Relaxed structures: GaAl4B3N8

One point defect at a time was put into GaAl4B3N8: Ga-on-B antisite (site 1 of 3); Al vacancy (site 1 of 4); Ga-on-Al antisite (site 4 of 4). The perfect cell has 32 atoms. Its lattice was held, and the atoms relaxed.

A neutral Ga-on-B antisite (site 1 of 3) in GaAl4B3N8 (Cm), 32-atom cell, relaxed in HSE06:
32
Lattice="-5.3571 1.4497 -0.025 0 5.7987 0 -0.5601 -1.4497 -8.9635" pbc="T T T"
N -2.907 1.251 -8.512
N -2.951 4.536 -8.503
N -5.744 1.437 -8.012
N -5.854 4.359 -8.039
Al -1.353 1.408 -7.497
Al -1.39 4.39 -7.476
Al -4.168 1.405 -7.151
Al -4.242 4.391 -7.164
N -4.091 2.904 -6.1
N -4.141 5.794 -6.004
N -1.607 1.441 -5.664
N -1.609 4.362 -5.636
Al -2.561 0.003 -5.107
Al -2.54 2.899 -5.132
Al -5.373 2.887 -4.754
Al -5.401 5.817 -4.681
N -5.285 1.484 -3.556
N -5.334 4.322 -3.609
N -2.892 2.892 -3.309
N -2.899 5.82 -3.295
B -3.729 1.464 -2.872
B -3.833 4.328 -2.923
B -1.396 0.007 -2.612
B -1.375 2.911 -2.632
N -1.235 4.363 -1.897
N -1.371 1.428 -1.708
N -4.054 4.33 -1.476
N -3.83 1.463 -1.363
Ga -5.022 2.858 -0.913
Ga -4.971 5.835 -0.942
B -2.487 1.448 -0.539
Ga -2.476 4.339 -0.5

A neutral Ga-on-B antisite (site 1 of 3) in GaAl4B3N8 (Cm), 32-atom cell, relaxed in PBEsol:
32
Lattice="-5.3696 1.4508 -0.0283 0 5.8031 0 -0.5668 -1.4508 -8.9897" pbc="T T T"
N -2.917 1.248 -8.546
N -2.962 4.544 -8.536
N -5.871 4.363 -8.069
N -5.759 1.438 -8.044
Al -1.362 1.41 -7.522
Al -1.4 4.393 -7.5
Al -4.179 1.406 -7.178
Al -4.255 4.395 -7.191
N -4.1 2.907 -6.122
N -4.152 5.798 -6.023
N -1.608 1.441 -5.682
N -1.61 4.365 -5.653
Al -2.569 0.003 -5.12
Al -2.546 2.901 -5.145
Al -5.383 2.889 -4.771
Al -5.413 5.821 -4.695
N -5.296 1.486 -3.56
N -5.349 4.325 -3.614
N -2.902 2.894 -3.314
N -2.91 5.822 -3.301
B -3.746 1.465 -2.883
B -3.843 4.333 -2.934
B -1.402 0.007 -2.618
B -1.38 2.912 -2.639
N -1.243 4.366 -1.904
N -1.379 1.429 -1.717
N -4.067 4.334 -1.482
N -3.84 1.464 -1.37
Ga -5.04 2.858 -0.919
Ga -4.99 5.841 -0.947
B -2.495 1.449 -0.545
Ga -2.487 4.343 -0.502

A neutral Ga-on-B antisite (site 1 of 3) in GaAl4B3N8 (Cm), 32-atom cell, relaxed in r2SCAN:
32
Lattice="-5.3712 1.4542 -0.0234 0 5.8169 0 -0.559 -1.4542 -8.9723" pbc="T T T"
N -2.913 1.258 -8.516
N -2.956 4.546 -8.506
N -5.758 1.442 -8.015
N -5.865 4.372 -8.042
Al -1.353 1.414 -7.506
Al -1.388 4.402 -7.485
Al -4.178 1.411 -7.156
Al -4.249 4.403 -7.167
N -4.1 2.913 -6.104
N -4.147 5.812 -6.012
N -1.609 1.446 -5.671
N -1.612 4.375 -5.642
Al -2.564 0.004 -5.115
Al -2.544 2.909 -5.14
Al -5.386 2.896 -4.76
Al -5.412 5.835 -4.69
N -5.293 1.487 -3.567
N -5.346 4.337 -3.618
N -2.895 2.902 -3.313
N -2.9 5.844 -3.301
B -3.741 1.467 -2.874
B -3.853 4.338 -2.923
B -1.406 0.008 -2.612
B -1.382 2.927 -2.636
N -1.238 4.377 -1.894
N -1.371 1.43 -1.704
N -4.067 4.344 -1.473
N -3.843 1.466 -1.362
Ga -5.035 2.865 -0.909
Ga -4.985 5.854 -0.938
B -2.494 1.452 -0.536
Ga -2.484 4.353 -0.498

A neutral Al vacancy (site 1 of 4) in GaAl4B3N8 (Cm), 32-atom cell, spin-polarized, relaxed in HSE06 (doubtful: the cell, or its vacuum, may be too small for this result):
31
Lattice="-5.3571 1.4497 -0.025 0 5.7987 0 -0.5601 -1.4497 -8.9635" pbc="T T T"
N -2.855 1.442 -8.83
N -2.929 4.353 -8.696
N -0.549 2.896 -8.07
N -5.745 1.479 -7.947
Al -1.425 1.416 -7.503
Al -4.257 4.338 -7.46
Al -1.355 4.4 -7.507
N -4.133 3.551 -5.835
N -4.065 5.134 -5.834
N -1.739 1.442 -5.656
N -1.499 4.325 -5.634
Al -2.506 -0.084 -5.076
Al -2.564 2.955 -5.106
Al -5.467 2.947 -4.705
Al -5.344 5.751 -4.666
N -4.999 1.475 -3.767
N -5.376 4.336 -3.448
N -2.848 2.919 -3.268
N -2.875 5.786 -3.245
B -3.718 1.512 -2.944
B -3.793 4.288 -2.841
B -1.403 2.907 -2.581
B -1.657 5.794 -2.417
N -1.358 1.406 -1.72
N -1.377 4.388 -1.734
N -3.867 1.465 -1.423
N -3.877 4.343 -1.362
Ga -4.995 5.825 -0.976
Ga -4.965 2.885 -0.807
B -2.514 1.456 -0.658
B -2.508 4.347 -0.633

A neutral Al vacancy (site 1 of 4) in GaAl4B3N8 (Cm), 32-atom cell, spin-polarized, relaxed in PBEsol (doubtful: the cell, or its vacuum, may be too small for this result):
31
Lattice="-5.3696 1.4508 -0.0283 0 5.8031 0 -0.5668 -1.4508 -8.9897" pbc="T T T"
N -2.884 1.439 -8.854
N -2.927 4.36 -8.727
N -0.551 2.901 -8.095
N -5.772 1.492 -7.987
Al -1.472 1.433 -7.545
Al -4.264 4.334 -7.492
Al -1.368 4.4 -7.527
N -4.149 3.546 -5.854
N -4.084 5.141 -5.856
N -1.745 1.444 -5.681
N -1.504 4.331 -5.651
Al -2.52 -0.08 -5.093
Al -2.574 2.955 -5.118
Al -5.489 2.948 -4.722
Al -5.364 5.754 -4.675
N -5.03 1.475 -3.754
N -5.383 4.336 -3.456
N -2.856 2.917 -3.275
N -2.884 5.797 -3.254
B -3.725 1.507 -2.947
B -3.804 4.292 -2.853
B -1.399 2.906 -2.583
B -1.635 5.801 -2.44
N -1.357 1.411 -1.731
N -1.375 4.385 -1.747
N -3.872 1.466 -1.426
N -3.88 4.346 -1.369
Ga -5.006 5.827 -0.98
Ga -4.978 2.888 -0.827
B -2.516 1.479 -0.646
B -2.506 4.322 -0.629

A neutral Al vacancy (site 1 of 4) in GaAl4B3N8 (Cm), 32-atom cell, spin-polarized, relaxed in r2SCAN (doubtful: the cell, or its vacuum, may be too small for this result):
31
Lattice="-5.3712 1.4542 -0.0234 0 5.8169 0 -0.559 -1.4542 -8.9723" pbc="T T T"
N -2.865 1.442 -8.829
N -2.934 4.361 -8.691
N -0.545 2.906 -8.073
N -5.769 1.486 -7.957
Al -1.434 1.426 -7.513
Al -4.265 4.354 -7.46
Al -1.36 4.41 -7.514
N -4.141 3.544 -5.844
N -4.072 5.171 -5.845
N -1.738 1.448 -5.661
N -1.502 4.341 -5.639
Al -2.508 -0.081 -5.082
Al -2.566 2.964 -5.114
Al -5.478 2.957 -4.713
Al -5.357 5.771 -4.674
N -4.992 1.481 -3.789
N -5.391 4.351 -3.457
N -2.85 2.928 -3.273
N -2.875 5.797 -3.249
B -3.731 1.524 -2.95
B -3.805 4.302 -2.839
B -1.403 2.919 -2.59
B -1.67 5.809 -2.408
N -1.359 1.402 -1.718
N -1.377 4.402 -1.729
N -3.88 1.471 -1.425
N -3.89 4.354 -1.359
Ga -5.006 5.843 -0.969
Ga -4.981 2.892 -0.808
B -2.523 1.471 -0.654
B -2.516 4.347 -0.624

A neutral Ga-on-Al antisite (site 4 of 4) in GaAl4B3N8 (Cm), 32-atom cell, relaxed in HSE06:
32
Lattice="-5.3571 1.4497 -0.025 0 5.7987 0 -0.5601 -1.4497 -8.9635" pbc="T T T"
N -2.957 1.45 -8.644
N -2.952 4.348 -8.645
N -5.824 1.453 -8.024
N -5.814 4.346 -8.032
Al -1.413 1.454 -7.54
Al -1.406 4.345 -7.539
Al -4.212 1.456 -7.208
Al -4.206 4.342 -7.208
N -4.096 2.898 -6.067
N -4.15 5.8 -6.093
N -1.565 1.48 -5.675
N -1.581 4.319 -5.677
Ga -2.551 0.003 -5.114
Al -2.538 2.897 -5.125
Al -5.366 2.902 -4.705
Al -5.385 5.796 -4.708
N -5.31 1.448 -3.526
N -5.301 4.35 -3.523
N -2.882 2.898 -3.291
N -2.895 5.8 -3.247
B -3.759 1.447 -2.86
B -3.759 4.352 -2.86
B -1.414 2.899 -2.559
B -1.415 0 -2.548
N -1.36 1.451 -1.701
N -1.36 4.348 -1.702
N -3.856 1.453 -1.368
N -3.853 4.345 -1.368
Ga -4.975 2.901 -0.906
Ga -4.97 5.798 -0.912
B -2.499 1.451 -0.599
B -2.497 4.347 -0.6

A neutral Ga-on-Al antisite (site 4 of 4) in GaAl4B3N8 (Cm), 32-atom cell, relaxed in PBEsol:
32
Lattice="-5.3696 1.4508 -0.0283 0 5.8031 0 -0.5668 -1.4508 -8.9897" pbc="T T T"
N -2.969 1.451 -8.679
N -2.964 4.351 -8.68
N -5.841 1.454 -8.055
N -5.832 4.349 -8.062
Al -1.426 1.455 -7.564
Al -1.419 4.348 -7.563
Al -4.225 1.458 -7.235
Al -4.219 4.345 -7.234
N -4.107 2.9 -6.087
N -4.16 5.804 -6.113
N -1.568 1.479 -5.693
N -1.583 4.324 -5.695
Ga -2.561 0.003 -5.127
Al -2.547 2.899 -5.137
Al -5.379 2.903 -4.72
Al -5.398 5.801 -4.722
N -5.323 1.45 -3.53
N -5.315 4.353 -3.528
N -2.892 2.901 -3.296
N -2.904 5.804 -3.255
B -3.772 1.449 -2.871
B -3.772 4.355 -2.871
B -1.414 0 -2.557
B -1.415 2.901 -2.568
N -1.367 1.452 -1.709
N -1.366 4.351 -1.71
N -3.865 1.454 -1.374
N -3.863 4.349 -1.374
Ga -4.992 2.903 -0.913
Ga -4.988 5.802 -0.918
B -2.506 1.452 -0.601
B -2.505 4.351 -0.602

A neutral Ga-on-Al antisite (site 4 of 4) in GaAl4B3N8 (Cm), 32-atom cell, relaxed in r2SCAN:
32
Lattice="-5.3712 1.4542 -0.0234 0 5.8169 0 -0.559 -1.4542 -8.9723" pbc="T T T"
N -2.962 1.455 -8.644
N -2.957 4.362 -8.645
N -5.835 1.457 -8.028
N -5.826 4.36 -8.035
Al -1.412 1.458 -7.548
Al -1.405 4.359 -7.547
Al -4.22 1.461 -7.211
Al -4.214 4.356 -7.211
N -4.105 2.907 -6.072
N -4.158 5.818 -6.098
N -1.569 1.485 -5.681
N -1.583 4.333 -5.683
Ga -2.555 0.003 -5.122
Al -2.543 2.906 -5.132
Al -5.379 2.911 -4.712
Al -5.397 5.815 -4.715
N -5.318 1.453 -3.537
N -5.308 4.364 -3.534
N -2.883 2.907 -3.296
N -2.898 5.818 -3.252
B -3.774 1.451 -2.862
B -3.775 4.367 -2.862
B -1.422 0 -2.551
B -1.423 2.908 -2.563
N -1.362 1.455 -1.699
N -1.361 4.362 -1.7
N -3.869 1.458 -1.368
N -3.866 4.359 -1.368
Ga -4.988 2.91 -0.902
Ga -4.984 5.816 -0.907
B -2.507 1.456 -0.598
B -2.505 4.361 -0.599
